Relaxed structures: FeGa3

In FeGa3, one Ga atom in 24 (3-fold site) was replaced by Mg, Br or Bi. All runs used one cell of 32 atoms, in which the atoms and the lattice relaxed.

Mg substituting for Ga (3-fold site) in FeGa3 (P42/mnm), 1 in 24, spin-polarized, relaxed in r2SCAN (doubtful):
32
Lattice="-6.1624 6.1624 0 -6.2163 -6.2163 -0.0513 6.216 0.0536 6.6021" pbc="T T T"
Fe -7.167 -1.004 -0.028
Ga -3.098 -0.015 0.008
Fe -5.22 0.943 0.019
Ga -6.177 3.064 0.008
Ga -5.209 -1.019 1.531
Ga -7.181 0.953 1.531
Ga -0.928 0.979 1.53
Ga -5.183 5.234 1.53
Mg -4.092 -4.092 1.595
Ga -8.309 -2.147 1.71
Ga -2.129 -2.129 1.715
Ga -4.024 2.138 1.737
Fe -2.143 -3.997 3.304
Ga 0.013 -3.052 3.263
Fe -3.997 -2.143 3.304
Ga -3.052 0.013 3.263
Fe -2.079 2.129 3.285
Fe -4.033 4.083 3.285
Ga 3.13 0.039 3.351
Ga 0.039 3.13 3.351
Ga -4.03 2.132 4.817
Ga -2.115 -2.115 4.904
Ga 2.144 2.144 4.866
Ga -2.111 4.052 4.853
Ga -0.996 -5.216 4.985
Ga -5.216 -0.996 4.985
Ga 0.983 -0.937 5.033
Ga -0.937 0.983 5.033
Fe -5.248 0.915 6.435
Ga 0.01 -3.089 6.541
Ga -3.089 0.01 6.541
Fe -0.944 5.219 6.58

Mg substituting for Ga (3-fold site) in FeGa3 (P42/mnm), 1 in 24, spin-polarized, relaxed in PBEsol:
32
Lattice="-6.1514 6.1514 0 -6.1923 -6.1923 -0.0493 6.1975 0.0462 6.5509" pbc="T T T"
Fe -7.133 -0.982 -0.022
Ga -3.089 -0.012 0.005
Fe -5.214 0.937 0.015
Ga -6.163 3.062 0.005
Ga -5.189 -1.001 1.535
Ga -7.152 0.962 1.535
Ga -0.938 0.975 1.525
Ga -5.176 5.213 1.525
Mg -4.076 -4.076 1.585
Ga -8.276 -2.124 1.696
Ga -2.11 -2.11 1.709
Ga -4.022 2.129 1.709
Ga 0.013 -3.052 3.244
Ga -3.052 0.013 3.244
Fe -2.134 -3.98 3.281
Fe -3.98 -2.134 3.281
Ga 3.119 0.04 3.315
Fe -2.087 2.134 3.261
Ga 0.04 3.119 3.315
Fe -4.017 4.065 3.261
Ga -4.031 2.12 4.784
Ga 2.126 2.126 4.823
Ga -2.103 4.048 4.828
Ga -0.994 -5.206 4.936
Ga -2.092 -2.092 4.851
Ga -5.206 -0.994 4.936
Ga 0.988 -0.936 4.991
Ga -0.936 0.988 4.991
Fe -5.247 0.904 6.387
Ga 0.007 -3.083 6.495
Ga -3.083 0.007 6.495
Fe -0.938 5.214 6.534

Mg substituting for Ga (3-fold site) in FeGa3 (P42/mnm), 1 in 24, spin-polarized, relaxed in r2SCAN+rVV10 (doubtful):
32
Lattice="-6.1439 6.1439 0 -6.1971 -6.1971 -0.0501 6.1965 0.0527 6.5688" pbc="T T T"
Fe -7.142 -0.998 -0.025
Ga -3.089 -0.015 0.008
Fe -5.206 0.938 0.02
Ga -6.159 3.055 0.008
Ga -5.193 -1.015 1.527
Ga -7.159 0.95 1.527
Ga -0.926 0.975 1.524
Ga -5.169 5.218 1.524
Mg -4.077 -4.077 1.583
Ga -8.283 -2.139 1.701
Ga -2.121 -2.121 1.704
Ga -4.013 2.131 1.726
Ga 0.013 -3.044 3.248
Ga -3.044 0.013 3.248
Fe -2.139 -3.983 3.288
Fe -3.983 -2.139 3.288
Ga 3.119 0.038 3.332
Fe -2.075 2.124 3.268
Ga 0.038 3.119 3.332
Fe -4.02 4.069 3.268
Ga -4.018 2.125 4.795
Ga 2.137 2.137 4.846
Ga -2.104 4.04 4.831
Ga -2.11 -2.11 4.883
Ga -0.994 -5.202 4.957
Ga -5.202 -0.994 4.957
Ga 0.98 -0.933 5.007
Ga -0.933 0.98 5.007
Fe -5.233 0.911 6.403
Ga 0.009 -3.08 6.508
Ga -3.08 0.009 6.508
Fe -0.939 5.205 6.546

Br substituting for Ga (3-fold site) in FeGa3 (P42/mnm), 1 in 24, spin-polarized, relaxed in r2SCAN (doubtful):
32
Lattice="-6.2173 6.2173 0 -6.2406 -6.2406 -0.0396 6.2496 0.0323 6.5792" pbc="T T T"
Fe -7.219 -1.002 0.005
Fe -0.972 -0.972 -0.005
Ga -3.11 -0.007 0.004
Fe -5.253 0.964 0.014
Ga -6.224 3.107 0.004
Br -3.816 -3.816 1.19
Ga -5.295 -0.97 1.563
Ga -7.187 0.922 1.563
Ga -0.949 0.978 1.572
Ga -5.239 5.268 1.572
Ga -4.046 2.171 1.717
Ga -8.352 -2.135 1.777
Ga -1.972 -1.972 1.853
Fe -2.118 -4.064 3.296
Fe -4.064 -2.118 3.296
Ga -3.125 0.025 3.272
Fe -2.115 2.141 3.305
Ga -6.193 3.093 3.272
Fe -4.076 4.103 3.305
Ga 3.104 0.023 3.352
Ga 0.023 3.104 3.352
Ga -4.114 2.103 4.742
Ga 2.123 2.123 4.807
Ga -2.165 -2.165 4.865
Ga -2.16 4.057 4.896
Ga -0.973 -5.28 4.981
Ga -5.28 -0.973 4.981
Ga 0.98 -0.974 5.059
Ga -0.974 0.98 5.059
Ga -0.152 -3.143 6.458
Ga -3.143 -0.152 6.458
Fe -5.284 0.934 6.51

Br substituting for Ga (3-fold site) in FeGa3 (P42/mnm), 1 in 24, spin-polarized, relaxed in PBEsol (doubtful):
32
Lattice="-6.1962 6.1962 0 -6.2022 -6.2022 -0.0027 6.2006 0.0044 6.4771" pbc="T T T"
Fe -7.182 -0.985 0.006
Ga -3.108 -0.021 0.012
Fe -5.246 0.95 0.008
Ga -6.218 3.088 0.012
Br -3.808 -3.808 1.384
Ga -0.958 0.972 1.541
Ga -5.224 5.239 1.541
Ga -5.271 -0.957 1.57
Ga -7.153 0.925 1.57
Ga -8.321 -2.125 1.748
Ga -4.05 2.146 1.679
Ga -1.957 -1.957 1.841
Fe -2.154 -4.044 3.244
Fe -4.044 -2.154 3.244
Ga -3.145 0.016 3.232
Fe -2.13 2.128 3.245
Ga -6.181 3.051 3.232
Fe -4.068 4.066 3.245
Ga 3.09 -0.003 3.302
Ga -0.003 3.09 3.302
Ga -4.096 2.1 4.727
Ga -2.158 -2.158 4.811
Ga 2.1 2.101 4.765
Ga -2.163 4.033 4.826
Ga -0.98 -5.26 4.916
Ga -5.26 -0.98 4.916
Ga 0.956 -0.987 4.962
Ga -0.987 0.956 4.962
Ga -0.1 -3.127 6.413
Ga -3.127 -0.1 6.413
Fe -5.26 0.936 6.45
Fe -0.953 5.243 6.473

Br substituting for Ga (3-fold site) in FeGa3 (P42/mnm), 1 in 24, spin-polarized, relaxed in r2SCAN+rVV10 (doubtful):
32
Lattice="-6.2014 6.2014 0 -6.2177 -6.2177 -0.0301 6.2253 0.0239 6.5327" pbc="T T T"
Fe -7.195 -0.994 0.008
Fe -0.964 -0.964 -0.004
Ga -3.1 -0.004 0.005
Fe -5.24 0.961 0.015
Ga -6.206 3.101 0.005
Br -3.792 -3.792 1.217
Ga -5.281 -0.963 1.559
Ga -7.164 0.92 1.559
Ga -0.947 0.976 1.565
Ga -5.225 5.254 1.565
Ga -4.038 2.164 1.702
Ga -8.327 -2.126 1.77
Ga -1.957 -1.957 1.85
Fe -2.12 -4.054 3.269
Fe -4.054 -2.12 3.269
Ga -3.126 0.023 3.251
Ga 3.089 0.016 3.327
Fe -2.116 2.134 3.284
Ga -6.178 3.075 3.251
Ga 0.016 3.089 3.327
Fe -4.067 4.085 3.284
Ga -4.105 2.097 4.723
Ga -2.162 -2.162 4.838
Ga 2.111 2.111 4.777
Ga -0.97 -5.268 4.944
Ga -5.268 -0.97 4.944
Ga -2.16 4.042 4.868
Ga 0.972 -0.977 5.023
Ga -0.977 0.972 5.023
Ga -0.149 -3.137 6.421
Ga -3.137 -0.149 6.421
Fe -5.27 0.932 6.48

Bi substituting for Ga (3-fold site) in FeGa3 (P42/mnm), 1 in 24, relaxed in r2SCAN:
32
Lattice="-6.1852 6.1852 0 -6.2706 -6.2706 -0.0553 6.2571 0.0718 6.5626" pbc="T T T"
Fe -7.223 -1.038 -0.027
Ga -3.119 -0.048 -0.013
Fe -5.249 0.936 0.005
Ga -6.233 3.067 -0.013
Bi -3.833 -3.833 1.275
Ga -5.286 -0.995 1.535
Ga -7.181 0.9 1.535
Ga -0.959 0.963 1.545
Ga -5.222 5.226 1.545
Ga -4.03 2.155 1.691
Ga -8.351 -2.166 1.751
Ga -1.951 -1.951 1.88
Fe -2.118 -4.09 3.297
Fe -4.09 -2.118 3.297
Ga -3.128 0.023 3.267
Ga 3.109 0.051 3.327
Fe -2.093 2.136 3.271
Ga -6.162 3.057 3.267
Ga 0.051 3.109 3.327
Fe -4.049 4.092 3.271
Ga -4.072 2.113 4.749
Ga -2.15 -2.15 4.803
Ga 2.171 2.171 4.834
Ga -2.156 4.03 4.919
Ga -1.005 -5.299 4.954
Ga -5.299 -1.005 4.954
Ga 0.985 -0.955 5.023
Ga -0.955 0.985 5.023
Ga -0.169 -3.141 6.431
Ga -3.141 -0.169 6.431
Fe -5.28 0.905 6.467
Fe -0.908 5.278 6.551

Bi substituting for Ga (3-fold site) in FeGa3 (P42/mnm), 1 in 24, relaxed in PBEsol:
32
Lattice="-6.1747 6.1747 0 -6.2575 -6.2575 -0.0555 6.2455 0.0708 6.5206" pbc="T T T"
Fe -7.201 -1.026 -0.027
Fe -0.968 -0.968 -0.008
Ga -3.115 -0.052 -0.008
Fe -5.247 0.928 0.002
Ga -6.227 3.06 -0.008
Bi -3.821 -3.821 1.246
Ga -5.27 -0.999 1.527
Ga -7.173 0.905 1.527
Ga -0.96 0.968 1.542
Ga -5.207 5.214 1.542
Ga -8.329 -2.154 1.736
Ga -4.026 2.149 1.669
Ga -1.935 -1.935 1.876
Ga -3.128 0.028 3.249
Ga -6.147 3.047 3.249
Fe -2.122 -4.07 3.268
Fe -4.07 -2.122 3.268
Ga 3.097 0.053 3.298
Fe -2.099 2.142 3.25
Ga 0.053 3.097 3.298
Fe -4.032 4.076 3.25
Ga -4.072 2.103 4.723
Ga -2.139 -2.139 4.775
Ga 2.165 2.165 4.807
Ga -1.012 -5.286 4.915
Ga -5.286 -1.012 4.915
Ga -2.153 4.021 4.904
Ga 0.988 -0.961 4.987
Ga -0.961 0.988 4.987
Ga -0.163 -3.136 6.395
Ga -3.136 -0.163 6.395
Fe -5.279 0.896 6.426

Bi substituting for Ga (3-fold site) in FeGa3 (P42/mnm), 1 in 24, relaxed in r2SCAN+rVV10:
32
Lattice="-6.1669 6.1669 0 -6.2525 -6.2525 -0.0556 6.2391 0.0722 6.5298" pbc="T T T"
Fe -7.2 -1.033 -0.027
Ga -3.11 -0.05 -0.012
Fe -5.235 0.932 0.005
Ga -6.216 3.057 -0.012
Bi -3.816 -3.816 1.256
Ga -5.271 -0.994 1.529
Ga -7.161 0.896 1.529
Ga -0.956 0.961 1.54
Ga -5.206 5.211 1.54
Ga -8.324 -2.157 1.743
Ga -4.016 2.151 1.676
Ga -1.939 -1.939 1.878
Fe -2.115 -4.075 3.278
Fe -4.075 -2.115 3.278
Ga -3.123 0.025 3.25
Ga 3.097 0.053 3.309
Fe -2.088 2.132 3.255
Ga -6.142 3.044 3.25
Ga 0.053 3.097 3.309
Fe -4.035 4.079 3.255
Ga -4.062 2.105 4.725
Ga -2.144 -2.144 4.782
Ga 2.165 2.165 4.811
Ga -1.004 -5.284 4.925
Ga -5.284 -1.004 4.925
Ga -2.152 4.015 4.902
Ga 0.982 -0.953 4.996
Ga -0.953 0.982 4.996
Ga -0.17 -3.133 6.399
Ga -3.133 -0.17 6.399
Fe -5.267 0.9 6.435
Fe -0.902 5.265 6.519

Bi substituting for Ga (3-fold site) in FeGa3 (P42/mnm), 1 in 24, relaxed in HSE06:
32
Lattice="-6.188 6.188 0 -6.2678 -6.2678 -0.0481 6.2534 0.0654 6.5274" pbc="T T T"
Fe -7.218 -1.03 -0.024
Ga -3.117 -0.048 -0.011
Fe -5.254 0.934 0.003
Ga -6.236 3.071 -0.011
Bi -3.87 -3.87 1.34
Ga -5.286 -0.987 1.535
Ga -7.175 0.902 1.535
Ga -0.961 0.96 1.534
Ga -5.228 5.227 1.534
Ga -8.357 -2.169 1.74
Ga -4.027 2.161 1.675
Ga -1.98 -1.98 1.836
Ga -3.131 0.02 3.247
Fe -2.099 2.137 3.249
Ga -6.168 3.057 3.247
Fe -4.051 4.089 3.249
Fe -2.121 -4.087 3.289
Fe -4.087 -2.121 3.289
Ga 3.111 0.046 3.313
Ga 0.046 3.111 3.313
Ga -4.066 2.122 4.737
Ga -2.148 -2.148 4.779
Ga 2.175 2.175 4.821
Ga -0.996 -5.299 4.931
Ga -5.299 -0.996 4.931
Ga -2.165 4.023 4.895
Ga 0.977 -0.955 4.988
Ga -0.955 0.977 4.988
Ga -0.157 -3.131 6.408
Ga -3.131 -0.157 6.408
Fe -5.276 0.912 6.439
Fe -0.91 5.278 6.513

Bi substituting for Ga (3-fold site) in FeGa3 (P42/mnm), 1 in 24, relaxed in HISS:
32
Lattice="-6.1513 6.1513 0 -6.2265 -6.2265 -0.049 6.2149 0.0636 6.4783" pbc="T T T"
Fe -7.17 -1.019 -0.026
Fe -5.221 0.93 0.001
Bi -3.857 -3.857 1.358
Ga -5.255 -0.975 1.522
Ga -7.126 0.896 1.522
Ga -0.958 0.952 1.513
Ga -5.2 5.194 1.513
Ga -8.304 -2.153 1.728
Ga -3.996 2.155 1.662
Ga -1.98 -1.98 1.815
Ga -3.109 0.02 3.217
Fe -2.084 2.124 3.222
Ga -6.131 3.042 3.217
Fe -4.027 4.067 3.222
Fe -2.105 -4.059 3.269
Fe -4.059 -2.105 3.269
Ga 3.1 0.044 3.295
Ga 0.044 3.1 3.295
Ga -2.134 -2.134 4.741
Ga -4.037 2.114 4.693
Ga 2.162 2.162 4.785
Ga -0.982 -5.264 4.896
Ga -5.264 -0.982 4.896
Ga -2.157 3.995 4.852
Ga 0.971 -0.945 4.95
Ga -0.945 0.971 4.95
Ga -0.159 -3.106 6.359
Ga -3.106 -0.159 6.359
Fe -5.239 0.912 6.385
Ga 3.118 0.019 6.464
Ga 0.019 3.118 6.464
Fe -0.907 5.244 6.463
